Crystal record: PdCd2Cu2Au2 (Pm)

This crystal was derived from PdAu6 (P4/mmm) by replacing 66.7% of the Au by Cu in an ordered pattern, then making a 2 + 2 superlattice of Cu and Cd (100) planes.

The geometry is from r2SCAN (VASP, 500 eV cutoff) under symmetry constraints. Values from PBEsol (VASP) and the machine-learned potential PET-MAD-S 1.6 follow a separate relaxation.

Computing times, on virtual CPUs of a shared Intel Xeon server
Method | k-points | One run
r2SCAN (VASP) | 8×4×4 | not given
r2SCAN (GPAW) | 8×4×4 | 13 min on 8 CPUs
PBEsol (VASP) | 8×4×4 | not given
TASK (VASP) | 8×4×4 | not given
PET-MAD-S 1.6 | n/a | under 1 s on 1 CPU
One run is the wall time to compute the 14-atom cell from scratch, at fixed geometry with those k-points, plus any analysis of its bands, orbitals and charges, which differs between methods.

The density of states is a broadened average over interpolated bands, and can be 20% or more from the value at the Fermi level itself.

Formation energy (eV/atom): r2SCAN gives −0.089, PBEsol gives −0.058, PET-MAD-S 1.6 gives −0.089
Volume per atom (Å³): r2SCAN gives 17.20, PBEsol gives 16.74, PET-MAD-S 1.6 gives 17.18
Bulk modulus (GPa): PET-MAD-S 1.6 gives 102
Density of states within 0.4 eV of E_F (states/eV per atom): r2SCAN gives 0.30, PBEsol gives 0.31

It has no band gap in r2SCAN.

At 0 K, PET-MAD-S 1.6 finds no imaginary vibration in a supercell of 28 atoms.

The crystal is monoclinic (Pm). Its primitive cell in extended XYZ format, in Å:
14
Lattice="3.8897 0 0 0 7.8796 -0.0316 0 -0.0323 7.8577" pbc="T T T"
Pd 0 0.027 0.046
Pd 0 7.785 3.835
Cd 0 4.014 7.291
Cd 1.945 7.862 2.005
Cd 0 5.363 2.02
Cd 1.945 2.034 0.009
Cu 0 3.901 4.3
Cu 1.945 7.848 5.757
Cu 0 6.158 5.813
Cu 1.945 2.058 3.978
Au 0 2.375 2.153
Au 0 1.798 5.752
Au 1.945 5.929 7.661
Au 1.945 5.66 4.13